Relaxed structures: BaSrCu2S2F2

In BaSrCu2S2F2, every Cu atom was replaced by Li or Au. Each began in the structure of BaSrCu2S2F2, and the atoms and the lattice relaxed within its symmetry.

BaSrCu2S2F2 (P4mm), relaxed in PBEsol (Quantum ESPRESSO):
{"group": "P4mm", "cell": {"a": 3.97, "c": 8.77}, "sites": [["Ba", "1a", 0, 0, 0.9998], ["Cu", "2c", 0, 0.5, 0.6686], ["F", "2c", 0, 0.5, 0.1916], ["S", "1a", 0, 0, 0.519], ["S", "1b", 0.5, 0.5, 0.8221], ["Sr", "1b", 0.5, 0.5, 0.3519]]}

BaSrCu2S2F2 (P4mm), relaxed in LDA (VASP):
{"group": "P4mm", "cell": {"a": 3.921, "c": 8.67}, "sites": [["Ba", "1a", 0, 0, 0.0014], ["Cu", "2c", 0, 0.5, 0.6692], ["F", "2c", 0, 0.5, 0.1905], ["S", "1a", 0, 0, 0.5175], ["S", "1b", 0.5, 0.5, 0.822], ["Sr", "1b", 0.5, 0.5, 0.3529]]}

BaSrCu2S2F2 (P4mm), relaxed in vdW-DF2 (VASP):
{"group": "P4mm", "cell": {"a": 4.159, "c": 9.09}, "sites": [["Ba", "1a", 0, 0, 0.0053], ["Cu", "2c", 0, 0.5, 0.6664], ["F", "2c", 0, 0.5, 0.1914], ["S", "1a", 0, 0, 0.5138], ["S", "1b", 0.5, 0.5, 0.8315], ["Sr", "1b", 0.5, 0.5, 0.3469]]}

BaSrCu2S2F2 (P4mm), relaxed in HSE06 (VASP):
{"group": "P4mm", "cell": {"a": 4.037, "c": 8.882}, "sites": [["Ba", "1a", 0, 0, 0.0026], ["Cu", "2c", 0, 0.5, 0.6694], ["F", "2c", 0, 0.5, 0.1896], ["S", "1a", 0, 0, 0.5183], ["S", "1b", 0.5, 0.5, 0.8245], ["Sr", "1b", 0.5, 0.5, 0.3498]]}

BaSrLi2S2F2 (P4mm), relaxed in LDA (VASP):
{"group": "P4mm", "cell": {"a": 3.992, "c": 8.778}, "sites": [["Ba", "1a", 0, 0, 0.0066], ["F", "2c", 0, 0.5, 0.189], ["Li", "2c", 0, 0.5, 0.6703], ["S", "1a", 0, 0, 0.5152], ["S", "1b", 0.5, 0.5, 0.8268], ["Sr", "1b", 0.5, 0.5, 0.3459]]}

BaSrLi2S2F2 (P4mm), relaxed in vdW-DF2 (VASP):
{"group": "P4mm", "cell": {"a": 4.146, "c": 9.204}, "sites": [["Ba", "1a", 0, 0, 0.0066], ["F", "2c", 0, 0.5, 0.1892], ["Li", "2c", 0, 0.5, 0.67], ["S", "1a", 0, 0, 0.5195], ["S", "1b", 0.5, 0.5, 0.8238], ["Sr", "1b", 0.5, 0.5, 0.3448]]}

BaSrLi2S2F2 (P4mm), relaxed in r2SCAN (VASP):
{"group": "P4mm", "cell": {"a": 4.075, "c": 8.994}, "sites": [["Ba", "1a", 0, 0, 0.0069], ["F", "2c", 0, 0.5, 0.1891], ["Li", "2c", 0, 0.5, 0.6701], ["S", "1a", 0, 0, 0.5175], ["S", "1b", 0.5, 0.5, 0.8253], ["Sr", "1b", 0.5, 0.5, 0.345]]}

BaSrLi2S2F2 (P4mm), relaxed in HSE06 (VASP):
{"group": "P4mm", "cell": {"a": 4.075, "c": 9.005}, "sites": [["Ba", "1a", 0, 0, 0.0062], ["F", "2c", 0, 0.5, 0.1883], ["Li", "2c", 0, 0.5, 0.6707], ["S", "1a", 0, 0, 0.5188], ["S", "1b", 0.5, 0.5, 0.8253], ["Sr", "1b", 0.5, 0.5, 0.3448]]}

BaSrAu2S2F2 (P4mm), unstable to distortion according to a learned potential, relaxed in LDA (VASP):
{"group": "P4mm", "cell": {"a": 4.083, "c": 8.826}, "sites": [["Au", "2c", 0, 0.5, 0.6678], ["Ba", "1a", 0, 0, 0.0111], ["F", "2c", 0, 0.5, 0.1905], ["S", "1a", 0, 0, 0.4809], ["S", "1b", 0.5, 0.5, 0.8631], ["Sr", "1b", 0.5, 0.5, 0.3414]]}

BaSrAu2S2F2 (P4mm), unstable to distortion according to a learned potential, relaxed in vdW-DF2 (VASP):
{"group": "P4mm", "cell": {"a": 4.269, "c": 9.609}, "sites": [["Au", "2c", 0, 0.5, 0.6676], ["Ba", "1a", 0, 0, 0.0175], ["F", "2c", 0, 0.5, 0.1903], ["S", "1a", 0, 0, 0.4708], ["S", "1b", 0.5, 0.5, 0.8759], ["Sr", "1b", 0.5, 0.5, 0.3331]]}

BaSrAu2S2F2 (P4mm), unstable to distortion according to a learned potential, relaxed in HSE06 (VASP):
{"group": "P4mm", "cell": {"a": 4.182, "c": 9.083}, "sites": [["Au", "2c", 0, 0.5, 0.6665], ["Ba", "1a", 0, 0, 0.011], ["F", "2c", 0, 0.5, 0.1906], ["S", "1a", 0, 0, 0.4889], ["S", "1b", 0.5, 0.5, 0.8607], ["Sr", "1b", 0.5, 0.5, 0.3383]]}
